Tetragonal V2CrAl from first principles

This crystal was derived from V2MoAl (P42/mmc) by replacing Mo by Mn, then replacing Mn by Cr.

Structure relaxed by r2SCAN in the program VASP. Also run on that structure: LDA (GPAW). Relaxed separately: PBEsol (VASP) and the machine-learned potential PET-OMat-S.

Computing times, on virtual CPUs of a shared Intel Xeon server
Method | k-points | One run
r2SCAN (VASP) | 7×7×7 | not given
r2SCAN (GPAW) | 7×7×7 | 3.3 min on 8 CPUs
PBEsol (VASP) | 7×7×7 | not given
LDA (GPAW) | 7×7×7 | 2.8 min on 2 CPUs
v2-sregTM (VASP) | 7×7×7 | not given
SCAN (VASP) | 7×7×7 | not given
PET-OMat-S | n/a | under 1 s on 1 CPU
One run is the wall time to compute the 8-atom cell from scratch, at fixed geometry with those k-points, plus any analysis of its bands, orbitals and charges, which differs between methods.

The properties listed below are for a state with no moment on Cr. The density of states is a broadened average over interpolated bands, and can be 20% or more from the value at the Fermi level itself.

{"space_group": "P42/mmc (No. 131)", "abc_angstrom": [4.662, 4.662, 4.784], "angles": [90, 90, 90], "sites": [["Al", "2c", 0, 0.5, 0], ["V", "4j", 0.259, 0, 0], ["Cr", "2f", 0.5, 0.5, 0.25]]}

Property | r2SCAN | PBEsol | PET-OMat-S | LDA
Formation energy (eV/atom) | −0.066 | −0.114 | −0.123 | n/a
Volume per atom (Å³) | 13.00 | 12.80 | 13.28 | n/a
Density of states within 0.4 eV of E_F (states/eV per atom) | 1.16 | 1.23 | n/a | 1.28

It has no band gap in r2SCAN, and the states at the Fermi level are mainly V d and Cr d.

At 0 K, PET-OMat-S finds it unstable against strain.